Zr2ScCo3 (Immm)

Zr2ScCo3 was built from Zr2TiRh3 (Immm) by replacing Ti by Sc, then replacing Rh by Co.

The geometry is from r2SCAN (VASP, 450 eV cutoff) under symmetry constraints. Single-point runs followed with RPA@r2SCAN (VASP). Values from PBEsol (VASP) and the machine-learned potential MACE-MPA-0 follow a separate relaxation.

Computing times, on virtual CPUs of a shared Intel Xeon server
Method | k-points | One run
r2SCAN (VASP) | 12×12×12 | not given
r2SCAN (GPAW) | 12×12×12 | 58 min on 8 CPUs
PBEsol (VASP) | 12×12×12 | not given
RPA@r2SCAN (VASP) | n/a | not given
MACE-MPA-0 | n/a | under 1 s on 1 CPU
One run is the wall time to compute the 6-atom cell from scratch, at fixed geometry with those k-points, plus any analysis of its bands, orbitals and charges, which differs between methods. The RPA's time for a cell covers about twenty starts of its program, on the primitive cell and several k-meshes, which count as one run.

The properties listed below are for a state with no moment on Co. The RPA's numerical error is about 5 meV per atom in a crystal with a clear gap and 15 in one without, or at times three times that, so it doesn't resolve smaller differences. Its formation energies count from magnetic elements whose own energies can be 0.1 to 0.2 eV per atom off. The density of states is a broadened average over interpolated bands, and can be 20% or more from the value at the Fermi level itself.

Property | Method and value
Formation energy (eV/atom) | r2SCAN gives −0.197, PBEsol gives −0.323, RPA@r2SCAN gives −0.223, MACE-MPA-0 gives −0.301
Volume per atom (Å³) | r2SCAN gives 15.61, PBEsol gives 15.22, MACE-MPA-0 gives 16.03
Bulk modulus (GPa) | MACE-MPA-0 gives 129
Density of states at E_F (states/eV per atom) | r2SCAN gives 0.74, PBEsol gives 0.73

It has no band gap in r2SCAN, and the states at the Fermi level are mainly Co d and Zr d.

At 0 K, MACE-MPA-0 finds no imaginary vibration in a supercell of 48 atoms.

The crystal is orthorhombic, Immm (No. 71), with a = 3.136 Å, b = 4.173 Å, c = 14.318 Å. Its sites are Sc 2b (1/2, 0, 0); Zr 4i (0, 0, 0.3282); Co 2d (0, 1/2, 0), 4i (0, 0, 0.1438).